Relaxed structures: Mg2InAl3O8

One point defect at a time was put into Mg2InAl3O8: Al vacancy; In-on-Al antisite. The perfect cell has 28 atoms. Its lattice was held, and the atoms relaxed.

A neutral Al vacancy in Mg2InAl3O8 (R-3m), 28-atom cell, spin-polarized, relaxed in PBEsol (VASP):
{"group": "C2/m", "cell": {"a": 10.068, "b": 5.813, "c": 10.447, "beta": 108.74}, "sites": [["Al", "2d", 0, 0.5, 0.5], ["Al", "4e", 0.25, 0.25, 0], ["Al", "4f", 0.25, 0.25, 0.5], ["In", "4i", 0.2395, 0, 0.2459], ["Mg", "4i", 0.0563, 0.5, 0.1881], ["Mg", "4i", 0.0663, 0, 0.6777], ["O", "4i", 0.1317, 0.5, 0.3928], ["O", "4i", 0.1396, 0, 0.3958], ["O", "4i", 0.1456, 0.5, 0.8924], ["O", "4i", 0.1549, 0, 0.8811], ["O", "8j", 0.126, 0.272, 0.6036], ["O", "8j", 0.1351, 0.2561, 0.1081]]}

A neutral In-on-Al antisite in Mg2InAl3O8 (R-3m), 28-atom cell, relaxed in PBEsol (VASP):
{"group": "C2/m", "cell": {"a": 10.068, "b": 5.813, "c": 10.447, "beta": 108.74}, "sites": [["Al", "2d", 0, 0.5, 0.5], ["Al", "4e", 0.25, 0.25, 0], ["Al", "4f", 0.25, 0.25, 0.5], ["In", "2a", 0, 0, 0], ["In", "4i", 0.2425, 0.5, 0.7471], ["Mg", "4i", 0.0616, 0, 0.6818], ["Mg", "4i", 0.0651, 0.5, 0.1914], ["O", "4i", 0.1316, 0.5, 0.3941], ["O", "4i", 0.139, 0.5, 0.8962], ["O", "4i", 0.1401, 0, 0.8868], ["O", "4i", 0.144, 0, 0.3944], ["O", "8j", 0.1217, 0.2662, 0.6014], ["O", "8j", 0.1403, 0.249, 0.1159]]}
